Relaxed structures from a DFT study of Bi on Sn's site in SnO (P4/nmm)

They can include metastable forms and reference structures, such as a clean host or a free molecule. Learned potentials proposed many of the starting structures, and made any amorphous part.

A periodic cell (BiO24Sn23, charge +1), relaxed in r2SCAN+rVV10:
48
Lattice="7.5891 -3.7946 4.7668 3.7946 7.5891 -4.7668 -3.7946 7.5891 4.7668" pbc="T T T"
Sn 2.871 2.854 -1.174
Sn 2.87 6.67 -1.117
Sn 6.605 6.665 -1.114
Sn 2.863 10.416 -1.111
O 4.745 2.835 -0.008
O 0.967 2.867 0
O 8.529 2.863 -0.006
O 2.858 4.761 -0.04
O 6.615 4.764 -0.028
O 10.415 4.76 0
O 0.97 6.654 -0.035
O 0.955 10.422 -0.029
O 0.95 14.215 -0.003
O 4.736 6.653 0.068
O 2.859 8.544 0.055
O 6.627 8.542 0.062
O 4.741 10.437 0.062
Sn 0.962 4.786 1.138
Sn 8.495 4.756 1.141
Sn 0.943 12.3 1.138
Sn 4.794 0.948 1.152
Bi 0.951 0.951 1.154
Sn 4.736 4.73 1.156
Sn 0.933 8.537 1.154
Sn 4.739 8.545 1.231
Sn 6.626 -0.921 3.594
Sn 6.636 2.85 3.59
Sn -0.923 6.625 3.596
Sn 2.858 6.636 3.599
Sn 6.622 6.622 3.603
Sn 2.842 10.433 3.596
Sn 6.614 10.419 3.6
Sn 2.819 2.825 3.654
O 4.719 -0.932 4.731
O 4.722 2.83 4.736
O -0.943 4.729 4.748
O 2.837 4.721 4.744
O 6.641 8.53 4.745
O 6.656 0.958 4.759
O 6.629 4.729 4.76
O 0.962 6.646 4.753
O 4.737 6.631 4.777
O -0.928 8.531 4.776
O 2.868 8.539 4.753
Sn 4.757 0.953 5.918
Sn 4.741 4.732 5.912
Sn 0.955 4.762 5.924
Sn 4.751 8.54 5.906

A periodic cell (BiO24Sn23, charge -1), relaxed in r2SCAN+rVV10:
48
Lattice="7.5891 -3.7946 4.7668 3.7946 7.5891 -4.7668 -3.7946 7.5891 4.7668" pbc="T T T"
Sn 2.829 6.588 -1.151
Sn 6.656 6.647 -1.172
Sn 2.797 2.828 -1.096
Sn 2.832 10.448 -1.15
O 4.757 2.895 0.013
O 6.701 4.747 -0.012
O 4.761 6.622 -0.011
O 0.964 6.667 0.019
O 2.871 8.529 -0.004
O 0.972 10.401 -0.011
O 2.823 12.312 0.024
O 0.932 2.808 0.144
O 2.831 4.745 0.085
O 0.956 14.261 0.124
Sn 4.715 0.952 1.144
Sn 8.588 4.757 1.098
Sn 4.756 8.546 1.144
Sn 4.76 4.747 1.194
Sn 0.94 4.753 1.223
Sn 0.962 8.539 1.159
Sn 0.955 12.324 1.2
Bi 0.909 0.964 1.568
Sn 6.67 -0.94 3.616
Sn 6.653 2.84 3.619
Sn 2.86 2.863 3.559
Sn 2.828 6.627 3.638
Sn 6.635 6.638 3.614
Sn 2.843 10.429 3.627
Sn 6.661 10.427 3.633
Sn -0.993 6.664 3.658
O 6.471 -2.838 4.529
O 4.741 -0.864 4.73
O 0.954 2.86 4.741
O -0.852 8.542 4.685
O 2.835 0.974 4.758
O 6.684 0.98 4.795
O 4.757 2.837 4.757
O 2.864 4.749 4.81
O 6.635 4.745 4.769
O 0.939 6.595 4.786
O 4.744 6.652 4.778
O 2.804 8.524 4.776
O 6.677 8.505 4.809
O 4.747 10.364 4.771
Sn 4.735 0.975 5.924
Sn 0.952 4.729 5.941
Sn 4.748 4.744 5.934
Sn 4.745 8.53 5.959

A periodic cell (BiO24Sn23, charge -1, atomic moments summing to 1.3 μB), relaxed in r2SCAN+rVV10:
48
Lattice="7.5891 -3.7946 4.7668 3.7946 7.5891 -4.7668 -3.7946 7.5891 4.7668" pbc="T T T"
Sn 2.837 6.607 -1.168
Sn 6.679 6.64 -1.186
Sn 2.826 10.461 -1.169
Sn 2.825 2.82 -1.141
O 0.943 2.902 -0.07
O 10.328 4.734 -0.102
O 0.938 14.176 -0.079
O 2.862 0.953 0.029
O 4.755 2.854 0.031
O 2.87 4.749 0.012
O 6.658 4.741 -0.013
O 0.954 6.635 -0.001
O 4.763 6.644 -0.04
O 2.852 8.534 -0.035
O 0.951 10.444 0.007
Sn 0.94 4.72 1.142
Sn 8.554 4.741 1.133
Sn 0.965 8.54 1.146
Sn 4.757 8.544 1.125
Sn 0.95 12.366 1.141
Sn 4.746 0.947 1.179
Sn 4.763 4.758 1.157
Bi 0.999 0.948 1.552
Sn 6.646 -0.972 3.602
Sn 6.643 2.84 3.613
Sn 2.86 2.862 3.568
Sn 2.818 6.633 3.616
Sn -0.974 6.674 3.618
Sn 6.641 6.653 3.613
Sn 2.836 10.423 3.624
Sn 6.639 10.448 3.594
O 2.855 0.973 4.745
O 0.949 2.847 4.725
O 4.739 -0.91 4.799
O 6.633 0.963 4.767
O 4.753 2.86 4.764
O -0.937 4.742 4.757
O 2.843 4.744 4.772
O 6.651 4.75 4.759
O 0.944 6.634 4.793
O 4.736 6.636 4.75
O 2.829 8.518 4.77
O 6.627 8.526 4.782
O 4.718 10.396 4.778
Sn 4.742 0.968 5.927
Sn 0.947 4.734 5.928
Sn 4.748 4.751 5.911
Sn 4.741 8.529 5.926

A periodic cell (BiO24Sn23, charge -3), relaxed in r2SCAN+rVV10:
48
Lattice="7.5891 -3.7946 4.7668 3.7946 7.5891 -4.7668 -3.7946 7.5891 4.7668" pbc="T T T"
Sn 2.78 6.63 -1.274
Sn 2.808 10.457 -1.279
Sn 2.872 2.843 -1.164
Sn 6.718 6.619 -1.229
O 1.002 2.9 -0.136
O 4.728 6.694 -0.126
O 6.654 4.804 0.008
O 8.566 6.628 0.04
O 2.755 8.563 -0.02
O 4.791 2.936 0.064
O 8.46 2.873 0.058
O 10.464 4.702 0.081
O 2.887 4.772 0.059
O 0.88 6.615 0.095
O 0.875 10.522 0.086
Sn 4.735 8.555 1.046
Sn 4.72 0.937 1.105
Sn 0.974 4.651 1.145
Sn 0.991 12.453 1.146
Sn 4.74 4.824 1.162
Sn 8.556 4.755 1.193
Sn 0.936 8.571 1.153
Bi 0.802 0.926 1.813
Sn 2.884 2.846 3.468
Sn 6.718 -1.028 3.63
Sn 6.677 2.8 3.63
Sn -0.895 6.612 3.571
Sn 2.839 6.614 3.613
Sn 6.651 6.731 3.647
Sn 6.674 10.449 3.622
Sn 2.829 10.478 3.64
O -2.8 6.456 4.484
O -0.679 8.52 4.519
O 0.965 2.824 4.645
O 2.874 0.957 4.667
O 2.91 4.693 4.748
O 6.657 4.783 4.692
O 2.806 8.539 4.71
O 6.642 0.885 4.758
O 4.826 2.836 4.759
O -0.874 4.732 4.827
O 1.033 6.549 4.818
O 4.731 6.653 4.762
O 6.556 8.61 4.844
Sn 4.755 0.937 5.924
Sn 0.975 4.676 5.925
Sn 4.783 4.73 5.875
Sn 4.704 8.572 5.985

A periodic cell (BiO24Sn23, charge -3, atomic moments summing to 1.5 μB), relaxed in r2SCAN+rVV10:
48
Lattice="7.5891 -3.7946 4.7668 3.7946 7.5891 -4.7668 -3.7946 7.5891 4.7668" pbc="T T T"
Sn 2.849 2.869 -1.167
Sn 2.845 6.611 -1.216
Sn 6.673 6.681 -1.177
Sn 2.847 10.425 -1.183
O 0.944 3.005 -0.236
O 10.236 4.719 -0.218
O 6.694 4.759 -0.025
O 4.775 6.638 -0.022
O 2.793 8.517 0.003
O 0.943 10.478 0.028
O 4.797 2.921 0.062
O 2.906 4.753 0.103
O 0.89 6.613 0.068
Sn 4.677 0.959 1.125
Sn 0.95 4.66 1.12
Sn 8.578 4.745 1.097
Sn 4.748 8.538 1.114
Sn 0.973 12.423 1.091
Sn 4.777 4.777 1.203
Sn 0.944 8.539 1.16
Bi 0.952 0.944 1.843
Sn 2.841 2.84 3.521
Sn 6.637 -0.969 3.57
Sn 6.64 2.824 3.648
Sn -0.936 6.653 3.566
Sn 6.645 6.676 3.622
Sn 2.821 10.432 3.637
Sn 6.628 10.426 3.577
Sn 2.796 6.597 3.651
O -2.84 6.458 4.483
O -0.758 8.554 4.554
O 6.656 4.788 4.739
O 4.725 6.636 4.741
O 4.734 -0.892 4.829
O 6.597 0.937 4.767
O 2.891 0.996 4.792
O 0.951 2.842 4.754
O 4.813 2.876 4.841
O -0.89 4.723 4.759
O 0.948 6.581 4.833
O 2.776 8.503 4.754
O 6.585 8.535 4.816
O 4.676 10.364 4.792
O 2.849 4.751 4.858
Sn 4.757 4.759 5.921
Sn 4.762 0.968 5.966
Sn 0.938 4.716 5.965
Sn 4.715 8.533 5.96

A periodic cell (BiO24Sn23, charge -2, atomic moments summing to 0.7 μB), relaxed in r2SCAN+rVV10:
48
Lattice="7.5891 -3.7946 4.7668 3.7946 7.5891 -4.7668 -3.7946 7.5891 4.7668" pbc="T T T"
Sn 2.785 6.627 -1.236
Sn 6.697 6.639 -1.22
Sn 2.807 10.456 -1.241
Sn 2.854 2.836 -1.137
O 4.727 6.676 -0.114
O 0.989 2.81 0.019
O 4.779 2.947 0.033
O 8.494 2.85 0.02
O 10.425 4.717 -0.012
O 2.851 4.774 0.049
O 6.671 4.803 -0.014
O 0.917 6.652 0.05
O 2.791 8.561 -0.031
O 0.906 10.476 0.02
O 2.885 12.297 0.049
Sn 4.737 0.942 1.107
Sn 8.564 4.762 1.143
Sn 0.944 8.566 1.14
Sn 4.738 8.551 1.065
Sn 0.971 4.701 1.18
Sn 4.746 4.812 1.152
Sn 0.974 12.388 1.158
Bi 0.836 0.969 1.684
Sn 2.893 2.841 3.514
Sn 6.721 -0.999 3.622
Sn 6.669 2.816 3.613
Sn -0.926 6.624 3.608
Sn 2.834 6.617 3.613
Sn 6.626 6.697 3.623
Sn 6.682 10.439 3.622
Sn 2.835 10.467 3.616
O -0.68 8.523 4.538
O 2.866 0.947 4.701
O 0.968 2.824 4.658
O 4.799 2.814 4.745
O 2.906 4.687 4.745
O 6.632 4.769 4.709
O -2.809 6.58 4.675
O 2.804 8.546 4.715
O 4.78 -0.926 4.75
O 6.691 0.918 4.763
O 1.012 6.542 4.804
O 4.722 6.66 4.775
O 6.599 8.569 4.825
Sn 4.762 0.939 5.916
Sn 0.974 4.68 5.921
Sn 4.771 4.731 5.886
Sn 4.716 8.565 5.969

A periodic cell (BiO24Sn23, charge -2, atomic moments summing to 2.1 μB), relaxed in r2SCAN+rVV10:
48
Lattice="7.5891 -3.7946 4.7668 3.7946 7.5891 -4.7668 -3.7946 7.5891 4.7668" pbc="T T T"
Sn 2.851 2.844 -1.171
Sn 2.855 6.635 -1.153
Sn 6.675 6.672 -1.138
Sn 2.847 10.436 -1.149
O 0.963 3.014 -0.19
O 10.247 4.718 -0.163
O 0.946 14.048 -0.206
O 8.474 2.79 0.042
O 6.677 4.76 0.017
O 0.931 6.633 0.032
O 4.769 6.643 0.023
O 2.808 8.532 0.033
O 4.746 10.424 0.027
O 0.924 10.458 0.038
O 4.789 2.915 0.054
O 2.908 4.769 0.056
O 8.545 6.693 0.079
Sn 4.714 0.948 1.14
Sn 0.955 4.702 1.123
Sn 8.568 4.744 1.139
Sn 0.957 12.383 1.127
Sn 4.771 4.763 1.201
Sn 0.939 8.541 1.188
Sn 4.744 8.539 1.175
Bi 0.954 0.943 1.742
Sn 6.652 -0.971 3.607
Sn 2.846 2.833 3.625
Sn 6.641 2.83 3.631
Sn 2.807 6.612 3.637
Sn -0.95 6.657 3.602
Sn 6.63 6.666 3.637
Sn 2.832 10.437 3.637
Sn 6.634 10.432 3.599
O -0.75 8.551 4.598
O 2.873 0.974 4.831
O 6.615 0.968 4.785
O 4.77 2.862 4.803
O -0.902 4.723 4.801
O 2.854 4.726 4.809
O 6.642 4.761 4.763
O 0.972 6.583 4.827
O 4.713 6.629 4.772
O 2.798 8.514 4.762
O 6.578 8.523 4.82
Sn 4.75 4.745 5.93
Sn 4.771 0.96 5.975
Sn 0.939 4.727 5.968
Sn 4.713 8.533 5.962

A periodic cell (BiO50Sn49, charge +1), relaxed in r2SCAN+rVV10:
100
Lattice="0 -11.3837 4.7668 -7.5891 3.7946 9.5336 -11.3837 3.7946 -4.7668" pbc="T T T"
Sn -12.331 -0.944 -1.158
Sn -8.532 -0.946 -1.158
Sn -12.321 2.861 -1.096
Sn -8.546 2.868 -1.099
O -10.433 -4.735 0.016
O -12.325 -2.845 -0.004
O -8.543 -2.845 0
O -4.747 -2.841 0.023
O -10.431 -0.94 -0.003
O -6.653 -0.948 0.02
O -2.853 -0.942 -0.001
O -12.323 0.968 -0.008
O -8.54 0.971 -0.014
O -4.76 0.957 0.003
O -14.219 2.851 -0.009
O -10.431 2.858 0.062
Bi -10.434 -6.642 1.169
Sn -6.597 -6.643 1.162
Sn -10.435 -2.807 1.162
Sn -6.645 -2.846 1.165
Sn -2.842 -2.844 1.158
Sn -14.225 0.949 1.163
Sn -10.431 0.944 1.169
Sn -6.65 0.957 1.159
Sn -2.889 0.952 1.163
Sn -14.248 4.74 1.171
Sn -4.745 -8.529 3.609
Sn -0.969 -8.52 3.607
Sn -4.731 -4.737 3.623
Sn -4.753 -0.952 3.621
Sn -12.332 -0.946 3.619
Sn -8.539 -0.945 3.617
Sn -16.118 2.832 3.62
Sn -12.332 2.847 3.631
Sn -8.541 2.85 3.629
Sn -12.319 -4.76 3.672
Sn -8.548 -4.754 3.672
O -0.961 -10.434 4.788
O -6.652 -8.522 4.758
O -2.847 -8.542 4.765
O -12.327 -6.644 4.838
O -8.541 -6.635 4.836
O -4.731 -6.635 4.774
O -14.215 -4.756 4.758
O -10.435 -4.754 4.832
O -6.648 -4.746 4.759
O -2.831 -4.741 4.78
O -12.325 -2.866 4.76
O -8.545 -2.862 4.763
O -4.74 -2.845 4.784
O -14.218 -0.958 4.783
O -6.648 -0.955 4.779
O -10.436 -0.949 4.771
O -16.119 0.94 4.78
O -12.333 0.948 4.777
O -8.539 0.948 4.773
O -4.75 0.943 4.769
O -14.23 2.847 4.786
O -10.436 2.846 4.782
O -6.638 2.843 4.773
O -16.129 4.74 4.766
O -12.335 4.741 4.791
O -18.022 6.631 4.783
Sn -6.621 -6.636 5.942
Sn -2.839 -6.641 5.925
Sn -14.226 -2.853 5.923
Sn -10.434 -2.834 5.941
Sn -6.641 -2.846 5.93
Sn -14.224 0.944 5.932
Sn -10.435 0.947 5.926
Sn -6.645 0.948 5.926
Sn -18.021 4.703 5.928
Sn -14.23 4.742 5.929
Sn -10.431 -6.64 6.006
Sn -4.748 -8.542 8.38
Sn -16.101 -4.767 8.376
Sn -12.317 -4.754 8.392
Sn -8.533 -4.756 8.397
Sn -4.734 -4.749 8.394
Sn -8.537 -0.958 8.382
Sn -16.101 -0.926 8.379
Sn -12.322 -0.94 8.39
Sn -12.347 2.843 8.389
Sn -8.561 2.825 8.376
O -4.734 -6.652 9.543
O -6.631 -4.751 9.543
O -14.224 -4.741 9.536
O -8.535 -2.852 9.54
O -12.318 -2.846 9.537
O -14.225 -0.952 9.54
O -6.637 -0.961 9.538
O -10.428 -0.942 9.548
O -8.53 0.949 9.534
O -8.535 -6.645 9.558
O -10.43 -4.751 9.553
O -16.112 -2.846 9.553
Sn -10.434 -6.645 10.706
Sn -6.633 -6.648 10.7
Sn -6.637 -2.857 10.691
Sn -10.424 -2.848 10.693

A periodic cell (BiO24Sn23, charge +1), relaxed in HSE06:
48
Lattice="7.5891 -3.7946 4.7668 3.7946 7.5891 -4.7668 -3.7946 7.5891 4.7668" pbc="T T T"
Sn 2.872 2.857 -1.166
Sn 2.87 6.667 -1.107
Sn 6.61 6.663 -1.095
Sn 2.862 10.421 -1.099
O 2.848 0.943 0.011
O 4.744 2.836 -0.013
O 0.969 2.853 0.007
O 8.532 2.865 -0.006
O 2.858 4.761 -0.043
O 6.621 4.764 -0.023
O 0.975 6.653 -0.034
O 0.956 10.422 -0.029
O 0.948 14.229 0.005
O 4.736 6.653 0.065
O 2.86 8.545 0.05
O 6.623 8.538 0.064
O 4.739 10.434 0.062
Sn 4.783 0.949 1.133
Bi 0.952 0.954 1.131
Sn 4.737 4.732 1.14
Sn 0.962 4.781 1.12
Sn 8.505 4.754 1.131
Sn 0.938 8.537 1.141
Sn 0.942 12.302 1.121
Sn 4.737 8.542 1.221
Sn 6.627 -0.921 3.604
Sn 6.635 2.847 3.606
Sn -0.925 6.624 3.605
Sn 2.856 6.636 3.619
Sn 6.622 6.626 3.616
Sn 2.845 10.432 3.609
Sn 6.611 10.419 3.609
Sn 2.824 2.826 3.678
O 4.724 -0.936 4.73
O 4.725 2.827 4.741
O -0.947 4.732 4.744
O 2.837 4.721 4.747
O 6.637 8.535 4.747
O 6.637 -2.829 4.773
O 6.656 0.954 4.758
O 6.633 4.729 4.759
O 0.957 6.646 4.752
O 4.738 6.633 4.778
O 2.862 8.541 4.758
Sn 4.754 0.951 5.903
Sn 4.742 4.734 5.896
Sn 0.953 4.758 5.905
Sn 4.746 8.542 5.897

A periodic cell (BiO24Sn23, net moment 1 μB), relaxed in HSE06:
48
Lattice="7.5891 -3.7946 4.7668 3.7946 7.5891 -4.7668 -3.7946 7.5891 4.7668" pbc="T T T"
Sn 2.847 2.856 -1.129
Sn 2.865 6.632 -1.105
Sn 6.613 6.652 -1.112
Sn 2.867 10.426 -1.102
O 2.844 0.948 0.013
O 4.745 2.847 0.009
O 8.547 2.836 0.014
O 2.85 4.753 0.019
O 6.653 4.755 -0.002
O 0.974 6.658 -0.012
O 2.879 8.535 0.035
O 6.62 8.546 0.033
O 0.971 10.41 -0.022
O 2.844 12.319 -0.003
O 0.955 2.846 0.064
O 4.749 6.628 0.059
O 4.748 10.449 0.058
O 0.954 14.236 0.055
Sn 8.535 4.756 1.127
Sn 0.951 8.536 1.144
Sn 4.755 0.95 1.153
Sn 4.746 4.733 1.179
Sn 0.951 4.777 1.167
Sn 4.751 8.54 1.195
Sn 0.95 12.303 1.154
Bi 0.947 0.958 1.264
Sn 6.637 -0.927 3.614
Sn 2.824 2.846 3.646
Sn 6.634 2.843 3.626
Sn -0.948 6.634 3.629
Sn 2.847 6.633 3.643
Sn 6.624 6.628 3.629
Sn 2.846 10.427 3.639
Sn 6.627 10.421 3.628
O 6.623 -2.828 4.73
O 4.728 -0.915 4.733
O 6.661 0.964 4.779
O 4.721 2.83 4.75
O 2.844 4.732 4.779
O 6.631 4.731 4.774
O 0.945 6.639 4.775
O 4.742 6.64 4.79
O 2.846 8.534 4.784
O 6.657 8.522 4.775
Sn 4.739 0.958 5.914
Sn 4.742 4.739 5.917
Sn 0.949 4.758 5.937
Sn 4.753 8.536 5.932

A periodic cell (BiO24Sn23, charge -1, net moment 2 μB), relaxed in HSE06:
48
Lattice="7.5891 -3.7946 4.7668 3.7946 7.5891 -4.7668 -3.7946 7.5891 4.7668" pbc="T T T"
Sn 2.859 6.618 -1.152
Sn 6.692 6.657 -1.153
Sn 2.844 10.446 -1.155
Sn 2.822 2.843 -1.125
O 10.227 4.726 -0.195
O 0.939 2.971 -0.128
O 0.933 14.113 -0.123
O 4.758 2.843 0.038
O 6.67 4.729 -0.02
O 2.898 4.773 -0.002
O 0.966 6.637 -0.03
O 4.789 6.653 -0.031
O 2.862 8.527 -0.027
O 0.972 10.441 -0.017
O 2.808 0.961 0.097
O 8.522 6.701 0.064
Sn 0.938 4.727 1.097
Sn 8.565 4.732 1.108
Sn 4.781 4.751 1.14
Sn 0.969 8.539 1.126
Sn 4.767 8.54 1.128
Sn 0.947 12.357 1.103
Sn 4.761 0.949 1.185
Bi 1.098 0.949 1.555
Sn 6.626 -0.967 3.616
Sn 2.854 2.863 3.605
Sn 6.633 2.851 3.622
Sn 2.804 6.635 3.637
Sn 6.638 6.644 3.617
Sn -0.989 6.661 3.636
Sn 2.844 10.408 3.642
Sn 6.624 10.433 3.606
O 0.954 2.833 4.742
O -0.919 4.721 4.73
O 4.728 6.625 4.742
O 2.873 0.991 4.772
O 6.611 0.995 4.77
O 4.75 2.889 4.777
O 2.824 4.756 4.785
O 6.655 4.758 4.771
O 0.924 6.651 4.809
O 2.826 8.502 4.787
O 6.615 8.492 4.79
O 4.702 10.353 4.791
Sn 4.753 0.979 5.924
Sn 0.933 4.739 5.915
Sn 4.739 4.761 5.898
Sn 4.743 8.513 5.918

A periodic cell (BiO24Sn23, charge -3), relaxed in HSE06:
48
Lattice="7.5891 -3.7946 4.7668 3.7946 7.5891 -4.7668 -3.7946 7.5891 4.7668" pbc="T T T"
Sn 2.805 6.631 -1.274
Sn 2.845 10.427 -1.287
Sn 2.902 2.861 -1.183
Sn 6.718 6.607 -1.19
O 1.013 3.007 -0.248
O 4.726 6.688 -0.113
O 6.647 4.814 0.026
O 2.732 8.566 -0.014
O 4.81 2.945 0.077
O 8.435 2.901 0.087
O 10.497 4.705 0.137
O 2.907 4.765 0.096
O 0.84 6.595 0.124
O 8.551 6.605 0.052
O 0.833 10.54 0.108
Sn 4.724 8.549 1.02
Sn 4.721 0.94 1.078
Sn 0.978 4.647 1.12
Sn 0.921 8.572 1.143
Sn 1.007 12.442 1.126
Sn 4.734 4.82 1.168
Sn 8.54 4.758 1.204
Bi 0.793 0.887 1.784
Sn 2.893 2.85 3.512
Sn 6.714 -1.023 3.634
Sn 6.679 2.792 3.646
Sn -0.881 6.598 3.567
Sn 2.847 6.617 3.629
Sn 6.672 10.453 3.642
Sn 6.646 6.742 3.667
Sn 2.827 10.486 3.662
O -2.8 6.389 4.428
O -0.644 8.522 4.473
O 0.967 2.823 4.637
O 2.872 0.95 4.657
O 2.924 4.682 4.741
O 6.647 4.783 4.684
O 2.806 8.547 4.7
O 6.601 0.866 4.754
O 4.829 2.838 4.762
O 1.06 6.544 4.827
O 4.725 6.646 4.767
O 6.515 8.633 4.838
O -0.857 4.749 4.862
Sn 4.76 0.926 5.91
Sn 0.975 4.682 5.917
Sn 4.79 4.73 5.858
Sn 4.695 8.585 5.973

A periodic cell (BiO24Sn23, charge -2, net moment 1 μB), relaxed in HSE06:
48
Lattice="7.5891 -3.7946 4.7668 3.7946 7.5891 -4.7668 -3.7946 7.5891 4.7668" pbc="T T T"
Sn 2.859 10.493 -1.265
Sn 6.701 6.645 -1.19
Sn 2.754 6.669 -1.173
Sn 2.861 2.766 -1.126
O 4.67 6.721 -0.115
O 4.754 2.94 0.039
O 10.433 4.67 0.039
O 2.823 4.787 -0.017
O 6.614 4.862 0.032
O 2.745 8.637 -0.044
O 1.031 2.756 0.073
O 8.402 2.921 0.077
O 0.929 6.664 0.068
O 0.805 10.55 0.08
Sn 4.764 0.893 1.085
Sn 4.702 4.822 1.117
Sn 0.925 8.633 1.13
Sn 4.715 8.578 1.062
Sn 0.974 12.448 1.108
Sn 0.991 4.707 1.162
Sn 8.546 4.773 1.166
Bi 0.827 0.999 1.681
Sn 2.89 2.816 3.543
Sn 6.693 2.81 3.623
Sn -0.877 6.559 3.58
Sn 2.88 6.606 3.622
Sn 6.647 10.427 3.592
Sn 6.756 -1.045 3.666
Sn 6.611 6.733 3.659
Sn 2.815 10.503 3.65
O -2.822 6.339 4.373
O -0.638 8.451 4.52
O 4.812 -0.946 4.745
O 2.854 0.931 4.721
O 4.833 2.78 4.72
O 0.985 2.853 4.684
O 2.956 4.649 4.711
O 6.635 4.765 4.694
O 2.823 8.561 4.69
O 6.738 0.891 4.767
O 1.116 6.532 4.822
O 4.713 6.639 4.814
O 6.476 8.625 4.802
O -0.845 4.779 4.925
Sn 4.786 0.923 5.905
Sn 1.015 4.691 5.938
Sn 4.785 4.694 5.861
Sn 4.676 8.591 5.939

A periodic cell (BiO24Sn23, charge +1), relaxed in DD-RSH-CAM:
48
Lattice="7.5891 -3.7946 4.7668 3.7946 7.5891 -4.7668 -3.7946 7.5891 4.7668" pbc="T T T"
Sn 2.873 2.859 -1.147
Sn 2.869 6.666 -1.09
Sn 6.611 6.662 -1.079
Sn 2.861 10.42 -1.082
O 2.846 0.943 0.011
O 4.745 2.838 -0.013
O 0.969 2.851 0.007
O 8.532 2.863 -0.007
O 2.859 4.763 -0.04
O 6.622 4.766 -0.022
O 0.976 6.653 -0.032
O 2.86 8.545 0.048
O 0.958 10.423 -0.027
O 0.948 14.231 0.005
O 4.736 6.654 0.062
O 6.622 8.539 0.061
O 4.739 10.433 0.06
Sn 4.782 0.949 1.113
Bi 0.953 0.954 1.119
Sn 4.739 4.735 1.123
Sn 0.96 4.779 1.1
Sn 8.507 4.753 1.112
Sn 0.94 8.537 1.123
Sn 0.942 12.304 1.102
Sn 4.737 8.542 1.204
Sn 6.624 -0.921 3.623
Sn 6.635 2.847 3.625
Sn -0.923 6.622 3.624
Sn 2.855 6.635 3.636
Sn 6.623 6.626 3.634
Sn 2.845 10.433 3.626
Sn 6.61 10.418 3.627
Sn 2.825 2.827 3.694
O 4.722 -0.935 4.732
O 4.723 2.828 4.742
O -0.946 4.73 4.745
O 2.837 4.719 4.748
O 6.636 8.534 4.748
O 6.639 -2.829 4.775
O 6.653 0.954 4.758
O 6.634 4.73 4.76
O 0.957 6.644 4.753
O 4.738 6.633 4.775
O 2.86 8.54 4.757
Sn 4.752 0.952 5.886
Sn 4.743 4.736 5.878
Sn 0.954 4.756 5.888
Sn 4.744 8.541 5.878

A periodic cell (BiO24Sn23, net moment 1 μB), relaxed in DD-RSH-CAM:
48
Lattice="7.5891 -3.7946 4.7668 3.7946 7.5891 -4.7668 -3.7946 7.5891 4.7668" pbc="T T T"
Sn 2.85 2.856 -1.11
Sn 2.864 6.633 -1.086
Sn 6.614 6.652 -1.094
Sn 2.866 10.425 -1.084
O 2.844 0.948 0.016
O 4.746 2.848 0.011
O 8.545 2.835 0.014
O 2.851 4.754 0.018
O 6.653 4.756 -0.003
O 0.975 6.658 -0.011
O 2.879 8.535 0.035
O 6.62 8.547 0.033
O 0.973 10.411 -0.02
O 2.844 12.317 -0.003
O 0.956 2.844 0.061
O 4.749 6.629 0.056
O 4.748 10.448 0.055
O 0.956 14.238 0.054
Sn 4.755 0.95 1.135
Sn 0.951 4.776 1.146
Sn 8.533 4.756 1.109
Sn 0.951 8.536 1.127
Sn 0.949 12.305 1.134
Bi 0.948 0.959 1.248
Sn 4.747 4.736 1.161
Sn 4.75 8.541 1.177
Sn 6.634 -0.929 3.634
Sn 6.634 2.843 3.644
Sn -0.946 6.633 3.648
Sn 6.626 6.628 3.647
Sn 6.626 10.423 3.648
Sn 2.825 2.845 3.664
Sn 2.846 6.633 3.66
Sn 2.845 10.427 3.656
O 6.622 -2.828 4.736
O 4.726 -0.914 4.736
O 6.66 0.965 4.779
O 4.72 2.83 4.75
O 2.844 4.73 4.777
O 6.631 4.731 4.774
O 0.946 6.638 4.776
O 4.742 6.64 4.788
O 2.845 8.533 4.783
O 6.656 8.522 4.775
Sn 4.739 0.959 5.897
Sn 4.742 4.74 5.897
Sn 0.951 4.755 5.918
Sn 4.752 8.535 5.913

A periodic cell (BiO24Sn23, charge -1, net moment 2 μB), relaxed in DD-RSH-CAM:
48
Lattice="7.5891 -3.7946 4.7668 3.7946 7.5891 -4.7668 -3.7946 7.5891 4.7668" pbc="T T T"
Sn 2.819 2.834 -1.105
Sn 2.867 6.616 -1.128
Sn 6.697 6.665 -1.128
Sn 2.849 10.448 -1.13
O 10.218 4.73 -0.207
O 0.933 3.008 -0.149
O 0.926 14.082 -0.139
O 4.762 2.836 0.038
O 6.672 4.731 -0.018
O 2.904 4.768 -0.004
O 0.967 6.636 -0.034
O 4.801 6.651 -0.023
O 2.865 8.526 -0.025
O 0.973 10.438 -0.018
O 2.812 0.958 0.105
Sn 0.933 4.738 1.08
Sn 4.781 4.747 1.12
Sn 8.565 4.732 1.082
Sn 0.971 8.536 1.107
Sn 4.768 8.543 1.111
Sn 0.943 12.347 1.084
Sn 4.761 0.945 1.167
Bi 1.111 0.953 1.557
Sn 6.622 -0.964 3.62
Sn 2.852 2.862 3.626
Sn 6.628 2.853 3.64
Sn 6.634 6.64 3.638
Sn 6.622 10.434 3.612
Sn 2.801 6.629 3.652
Sn -0.991 6.664 3.653
Sn 2.848 10.406 3.664
O 0.961 2.839 4.749
O -0.913 4.724 4.731
O 4.722 6.617 4.737
O 4.73 -0.876 4.836
O 2.877 0.998 4.782
O 6.604 1.005 4.771
O 4.743 2.894 4.777
O 2.818 4.755 4.786
O 6.652 4.755 4.772
O 0.925 6.651 4.808
O 2.82 8.496 4.788
O 6.611 8.483 4.787
O 4.706 10.347 4.79
Sn 4.754 0.987 5.914
Sn 0.932 4.742 5.904
Sn 4.738 4.763 5.884
Sn 4.743 8.508 5.893
